Relaxed structures: Rb3Li2I5

In Rb3Li2I5, a fraction x of the Li atoms was replaced by Na. Every composition used one cell of 10 atoms with 2 of these sites, and the atoms and the lattice relaxed.

Rb3Li2I5 (Immm), relaxed in mBEEF (VASP):
{"group": "Immm", "cell": {"a": 4.598, "b": 6.414, "c": 27.07}, "sites": [["I", "2c", 0, 0, 0.5], ["I", "4i", 0, 0, 0.273], ["I", "4j", 0, 0.5, 0.3853], ["Li", "4j", 0, 0.5, 0.2849], ["Rb", "2a", 0, 0, 0], ["Rb", "4j", 0, 0.5, 0.1173]]}

Rb3Li2I5 (Immm), relaxed in LDA (SIESTA):
{"group": "Immm", "cell": {"a": 4.373, "b": 5.952, "c": 26.818}, "sites": [["I", "2b", 0, 0.5, 0.5], ["I", "4i", 0, 0, 0.3889], ["I", "4j", 0, 0.5, 0.2798], ["Li", "4i", 0, 0, 0.2851], ["Rb", "2d", 0, 0.5, 0], ["Rb", "4i", 0, 0, 0.1136]]}

Rb3NaLiI5 (Imm2), relaxed in PBEsol (our DFT code):
{"group": "Imm2", "cell": {"a": 4.486, "b": 6.167, "c": 27.873}, "sites": [["I", "2a", 0, 0, 0.3882], ["I", "2a", 0, 0, 0.6052], ["I", "2b", 0, 0.5, 0.2874], ["I", "2b", 0, 0.5, 0.4993], ["I", "2b", 0, 0.5, 0.722], ["Li", "2a", 0, 0, 0.2869], ["Na", "2a", 0, 0, 0.7141], ["Rb", "2a", 0, 0, 0.1108], ["Rb", "2a", 0, 0, 0.889], ["Rb", "2b", 0, 0.5, 0.9969]]}

Rb3NaLiI5 (Imm2), relaxed in r2SCAN (our DFT code):
{"group": "Imm2", "cell": {"a": 4.567, "b": 6.284, "c": 28.174}, "sites": [["I", "2a", 0, 0, 0.3876], ["I", "2a", 0, 0, 0.6064], ["I", "2b", 0, 0.5, 0.2863], ["I", "2b", 0, 0.5, 0.4992], ["I", "2b", 0, 0.5, 0.7222], ["Li", "2a", 0, 0, 0.2865], ["Na", "2a", 0, 0, 0.7148], ["Rb", "2a", 0, 0, 0.1113], ["Rb", "2a", 0, 0, 0.8885], ["Rb", "2b", 0, 0.5, 0.9972]]}

Rb3NaLiI5 (Imm2), relaxed in r2SCAN+D3(BJ)-ATM (our DFT code):
{"group": "Imm2", "cell": {"a": 4.514, "b": 6.224, "c": 27.986}, "sites": [["I", "2a", 0, 0, 0.2866], ["I", "2a", 0, 0, 0.4993], ["I", "2a", 0, 0, 0.7218], ["I", "2b", 0, 0.5, 0.3877], ["I", "2b", 0, 0.5, 0.6062], ["Li", "2b", 0, 0.5, 0.2865], ["Na", "2b", 0, 0.5, 0.7145], ["Rb", "2a", 0, 0, 0.9972], ["Rb", "2b", 0, 0.5, 0.1113], ["Rb", "2b", 0, 0.5, 0.8889]]}

Rb3NaLiI5 (Imm2), relaxed in HISS (our DFT code):
{"group": "Imm2", "cell": {"a": 4.566, "b": 6.27, "c": 28.119}, "sites": [["I", "2a", 0, 0, 0.3874], ["I", "2a", 0, 0, 0.6061], ["I", "2b", 0, 0.5, 0.2865], ["I", "2b", 0, 0.5, 0.4991], ["I", "2b", 0, 0.5, 0.723], ["Li", "2a", 0, 0, 0.2867], ["Na", "2a", 0, 0, 0.7148], ["Rb", "2a", 0, 0, 0.1112], ["Rb", "2a", 0, 0, 0.8882], ["Rb", "2b", 0, 0.5, 0.997]]}

Rb3NaLiI5 (Imm2), relaxed in LDA (SIESTA):
{"group": "Imm2", "cell": {"a": 4.371, "b": 6.029, "c": 27.533}, "sites": [["I", "2a", 0, 0, 0.39], ["I", "2a", 0, 0, 0.6047], ["I", "2b", 0, 0.5, 0.288], ["I", "2b", 0, 0.5, 0.4995], ["I", "2b", 0, 0.5, 0.7193], ["Li", "2a", 0, 0, 0.2872], ["Na", "2a", 0, 0, 0.7134], ["Rb", "2a", 0, 0, 0.1102], ["Rb", "2a", 0, 0, 0.8901], ["Rb", "2b", 0, 0.5, 0.9976]]}

Rb3Na2I5 (Immm), relaxed in mBEEF (VASP):
{"group": "Immm", "cell": {"a": 4.659, "b": 6.377, "c": 28.968}, "sites": [["I", "2b", 0, 0.5, 0.5], ["I", "4i", 0, 0, 0.3913], ["I", "4j", 0, 0.5, 0.2858], ["Na", "4i", 0, 0, 0.2833], ["Rb", "2d", 0, 0.5, 0], ["Rb", "4i", 0, 0, 0.1095]]}

Rb3Na2I5 (Immm), relaxed in HISS (our DFT code):
{"group": "Immm", "cell": {"a": 4.573, "b": 6.327, "c": 28.885}, "sites": [["I", "2c", 0, 0, 0.5], ["I", "4i", 0, 0, 0.2874], ["I", "4j", 0, 0.5, 0.3944], ["Na", "4j", 0, 0.5, 0.287], ["Rb", "2a", 0, 0, 0], ["Rb", "4j", 0, 0.5, 0.1079]]}
